ZrNbPt2Si2 (Pmc21)

ZrNbPt2Si2 was modelled from ZrTiPt2Si2 (Pmc21; itself made from ZrPtSi by substitution) by replacing Ti by Nb.

How was it computed?
We optimised the atoms and lattice with plane-wave PBE in Quantum ESPRESSO, keeping the symmetry. For comparison we relaxed it with the machine-learned potential MACE-MPA-0.

Computing times, on virtual CPUs of a shared server
Method | k-points | One run
PBE (Quantum ESPRESSO) | 8×4×5 | 2.9 min on 8 CPUs
r2SCAN (GPAW) | 8×4×5 | not given
MACE-MPA-0 | n/a | under 1 s on 1 CPU
One run is the wall time to compute the 12-atom cell from scratch, at fixed geometry with those k-points, plus any analysis of its bands, orbitals and charges, which differs between methods.

The density of states is a broadened average over interpolated bands, and can be 20% or more from the value at the Fermi level itself.

What does the calculation predict?
Property | PBE | MACE-MPA-0
Formation energy (eV/atom) | −0.987 | −1.004
Volume per atom (Å³) | 15.92 | 15.87
Bulk modulus (GPa) | n/a | 213
Density of states within 0.4 eV of E_F (states/eV per atom) | 0.48 | n/a

It has no band gap in PBE, and the states at the Fermi level are mainly Nb d, Zr d and Pt d.

What is known of its stability?
At 0 K, MACE-MPA-0 finds no imaginary vibration in a supercell of 48 atoms.

Where are the atoms?
Orthorhombic, Pmc21 (No. 26), with a = 3.886 Å, b = 7.505 Å, c = 6.549 Å
Si 2a (0, 0.118, 0.233), 2b (1/2, 0.634, 0.264)
Nb 2b (1/2, 0.075, 0.528)
Zr 2a (0, 0.420, 0.473)
Pt 2a (0, 0.188, 0.852), 2b (1/2, 0.315, 0.150)